Crystal record: NbRh3In2 (P4/mmm)

NbRh3In2 was modelled from VRh3Ga2 (P4/mmm) by replacing V by Nb, then replacing Ga by In.

Our DFT code relaxed the cell in r2SCAN, with our DFT code's soft PAW datasets, plane waves to 500 eV, Gaussian smearing of 0.1 eV. A copy was also relaxed with the hybrid HSE06 (our DFT code), PBEsol (our DFT code) and the machine-learned potential SevenNet-0.

Computing times, on virtual CPUs of a shared AMD EPYC server
Method | k-points | One run
r2SCAN (our DFT code) | 12×12×4 | 47 s on 1 CPU
r2SCAN (VASP) | 12×12×4 | not given
PBEsol (our DFT code) | 12×12×4 | 30 s on 1 CPU
LAK (VASP) | 12×12×4 | not given
MS-PBEl (VASP) | 12×12×4 | not given
HSE03 (our DFT code) | 11×11×4 | 48 s on 6 CPUs
HSE06 (our DFT code) | 11×11×4 | 43 s on 6 CPUs
SevenNet-0 | n/a | under 1 s on 1 CPU
One run is the wall time to compute the 6-atom cell from scratch, at fixed geometry with those k-points, plus any analysis of its bands, orbitals and charges, which differs between methods.

HSE06 tends to make a metal's bands too wide and its moments too large, so a GGA is often nearer to measurement. The density of states is a broadened average over interpolated bands, and can be 20% or more from the value at the Fermi level itself.

The crystal is tetragonal (P4/mmm). Its primitive cell in POSCAR format:
NbRh3In2
1.0
3.0091 0 0
0 3.0091 0
0 0 10.7444
Nb In Rh
1 2 3
Direct
0 0 0
0 0 0.3349
0 0 0.6651
0.5 0.5 0.5
0.5 0.5 0.1648
0.5 0.5 0.8352

At 0 K, r2SCAN finds no imaginary vibration at the zone centre.

Property | r2SCAN | HSE06 | PBEsol | SevenNet-0
Formation energy (eV/atom) | −0.489 | −0.613 | −0.426 | −0.442
Volume per atom (Å³) | 16.21 | 16.06 | 15.95 | 16.91
Bulk modulus (GPa) | n/a | 189 | 191 | 152
Density of states at E_F (states/eV per atom) | 0.53 | 0.41 | 0.54 | n/a
Shear modulus (GPa) | n/a | 75 | 77 | 22
Debye temperature from elasticity (K) | n/a | 347 | 350 | 192
Highest phonon at Γ (cm⁻¹) | 223 | 226 | 226 | 177

It has no band gap in r2SCAN, and the states at the Fermi level are mainly Rh d and Nb d. It has none in HSE03 or HSE06 either.